Relaxed structures: CaLaCd2

The outermost plane of Ca on both faces of a (110) film of CaLaCd2 was replaced by Mg, Sc or Y. The film has 16 atoms in its cell. They relaxed, at the in-plane lattice that an earlier step gave it.

A (110) film of CaLaCd2, about 11 Å thick, relaxed in PBEsol (VASP):
16
Lattice="5.3985 0 0 0 7.6346 0 0 0 21.0988" pbc="T T F"
Ca 2.699 0 6.412
La 2.699 3.817 6.542
Cd 0 1.966 6.647
Cd 0 5.669 6.647
Cd 2.699 1.905 9.085
Cd 2.699 5.73 9.085
La 0 0 9.225
Ca 0 3.817 9.282
Ca 2.699 0 11.817
La 2.699 3.817 11.874
Cd 0 1.913 12.014
Cd 0 5.722 12.014
Cd 2.699 1.851 14.452
Cd 2.699 5.783 14.452
La 0 0 14.557
Ca 0 3.817 14.687

A (110) film of CaLaCd2, about 11 Å thick, with Sc for the outermost Ca, relaxed in PBEsol (VASP):
16
Lattice="5.3985 0 0 0 7.6346 0 0 0 21.2684" pbc="T T F"
La 2.699 3.817 6.602
Cd 0 1.696 6.669
Cd 0 5.939 6.669
Sc 2.699 0 6.929
Cd 2.699 1.923 9.192
Cd 2.699 5.711 9.192
Ca 0 3.817 9.259
La 0 0 9.4
La 2.699 3.817 11.868
Ca 2.699 0 12.009
Cd 0 1.894 12.076
Cd 0 5.741 12.076
Sc 0 3.817 14.339
Cd 2.699 2.122 14.599
Cd 2.699 5.513 14.599
La 0 0 14.667

A (110) film of CaLaCd2, about 11 Å thick, with Y for the outermost Ca, relaxed in PBEsol (VASP):
16
Lattice="5.3985 0 0 0 7.6346 0 0 0 21.2684" pbc="T T F"
La 2.699 3.817 6.572
Y 2.699 0 6.722
Cd 0 1.818 6.673
Cd 0 5.817 6.673
Cd 2.699 1.939 9.185
Cd 2.699 5.696 9.185
Ca 0 3.817 9.307
La 0 0 9.376
La 2.699 3.817 11.892
Ca 2.699 0 11.962
Cd 0 1.878 12.084
Cd 0 5.756 12.084
Y 0 3.817 14.546
Cd 2.699 1.999 14.595
Cd 2.699 5.635 14.595
La 0 0 14.697
